Relaxed structures: LiNbO3

In LiNbO3, every Li atom was replaced by Na or K. Each began in the structure of LiNbO3, and the atoms and the lattice relaxed within its symmetry.

LiNbO3 (R-3), relaxed in r2SCAN (our DFT code):
{"group": "R-3", "cell": {"a": 5.209, "c": 14.218}, "sites": [["Li", "6c", 0, 0, 0.1432], ["Nb", "6c", 0, 0, 0.3562], ["O", "18f", 0.0161, 0.6378, 0.9222]]}

LiNbO3 (R-3), relaxed in r2SCAN+D3(BJ)-ATM (our DFT code):
{"group": "R-3", "cell": {"a": 5.195, "c": 14.117}, "sites": [["Li", "6c", 0, 0, 0.1432], ["Nb", "6c", 0, 0, 0.3565], ["O", "18f", 0.0166, 0.6392, 0.9218]]}

LiNbO3 (R-3), relaxed in TM (VASP):
{"group": "R-3", "cell": {"a": 5.193, "c": 14.093}, "sites": [["Li", "6c", 0, 0, 0.1443], ["Nb", "6c", 0, 0, 0.3579], ["O", "18f", 0.0173, 0.6416, 0.9209]]}

LiNbO3 (R-3), relaxed in AM05 (SIESTA):
{"group": "R-3", "cell": {"a": 5.216, "c": 14.316}, "sites": [["Li", "6c", 0, 0, 0.1429], ["Nb", "6c", 0, 0, 0.3552], ["O", "18f", 0.017, 0.3812, 0.9224]]}

NaNbO3 (R-3), relaxed in r2SCAN (our DFT code):
{"group": "R-3", "cell": {"a": 5.342, "c": 15.541}, "sites": [["Na", "6c", 0, 0, 0.1421], ["Nb", "6c", 0, 0, 0.3519], ["O", "18f", 0.0109, 0.6145, 0.9278]]}

NaNbO3 (R-3), relaxed in AM05 (SIESTA):
{"group": "R-3", "cell": {"a": 5.349, "c": 15.806}, "sites": [["Na", "6c", 0, 0, 0.1409], ["Nb", "6c", 0, 0, 0.3503], ["O", "18f", 0.0117, 0.6108, 0.9285]]}

KNbO3 (R-3), relaxed in r2SCAN (our DFT code):
{"group": "R-3", "cell": {"a": 5.456, "c": 17.686}, "sites": [["K", "6c", 0, 0, 0.1386], ["Nb", "6c", 0, 0, 0.3457], ["O", "18f", 0.0069, 0.4274, 0.9345]]}

KNbO3 (R-3), relaxed in r2SCAN+D3(BJ)-ATM (our DFT code):
{"group": "R-3", "cell": {"a": 5.446, "c": 17.563}, "sites": [["K", "6c", 0, 0, 0.1385], ["Nb", "6c", 0, 0, 0.3458], ["O", "18f", 0.0072, 0.4276, 0.934]]}

KNbO3 (R-3), relaxed in TM (VASP):
{"group": "R-3", "cell": {"a": 5.467, "c": 17.493}, "sites": [["K", "6c", 0, 0, 0.1374], ["Nb", "6c", 0, 0, 0.347], ["O", "18f", 0.0078, 0.4327, 0.9329]]}

KNbO3 (R-3), relaxed in AM05 (SIESTA):
{"group": "R-3", "cell": {"a": 5.456, "c": 17.741}, "sites": [["K", "6c", 0, 0, 0.1363], ["Nb", "6c", 0, 0, 0.3448], ["O", "18f", 0.008, 0.5748, 0.9341]]}
